Crystal record: WAg2Co (Cmcm)

This crystal was modelled from WRh2Co (Cmcm) by replacing Rh by Ag.

We optimised the atoms and lattice with plane-wave PBEsol in our DFT code, keeping the symmetry. We then ran the hybrid HSE06 (our DFT code) and r2SCAN (VASP) on the result. For comparison we relaxed it with the machine-learned potential MACE-MPA-0.

Computing times, on virtual CPUs of a shared AMD EPYC server
Method | k-points | One run
PBEsol (our DFT code) | 8×8×8 | 74 s on 1 CPU
r2SCAN (VASP) | 8×8×8 | not given
HSE06 (our DFT code) | 7×7×7 | 87 s on 8 CPUs
MACE-MPA-0 | n/a | under 1 s on 1 CPU
One run is the wall time to compute the 8-atom cell from scratch, at fixed geometry with those k-points, plus any analysis of its bands, orbitals and charges, which differs between methods.

A machine-learned potential finds that this structure, once disturbed, distorts and gains at least 116 meV per atom. The properties listed below are for a state with no moment on Co. HSE06 tends to make a metal's bands too wide and its moments too large, so a GGA is often nearer to measurement. The density of states is a broadened average over interpolated bands, and can be 20% or more from the value at the Fermi level itself.

The crystal is orthorhombic, Cmcm (No. 63), with a = 5.124 Å, b = 10.735 Å, c = 4.312 Å. Its sites are Co 4c (0, 0.3085, 1/4); Ag 8g (0.250, 0.0712, 1/4); W 4c (0, 0.1980, 3/4).

Method | Formation energy (eV/atom) | Volume per atom (Å³) | Density of states at E_F (states/eV per atom)
PBEsol | 0.605 | 14.82 | 0.95
HSE06 | n/a | n/a | 0.48
MACE-MPA-0 | 0.608 | 15.48 | n/a
r2SCAN | n/a | n/a | 0.84

It has no band gap in PBEsol, and the states at the Fermi level are mainly W d and Co d. It has none in HSE06 either.

At 0 K, MACE-MPA-0 finds it unstable, with imaginary vibration at the zone centre (down to 77i cm⁻¹). In PBEsol it is unstable against its elements.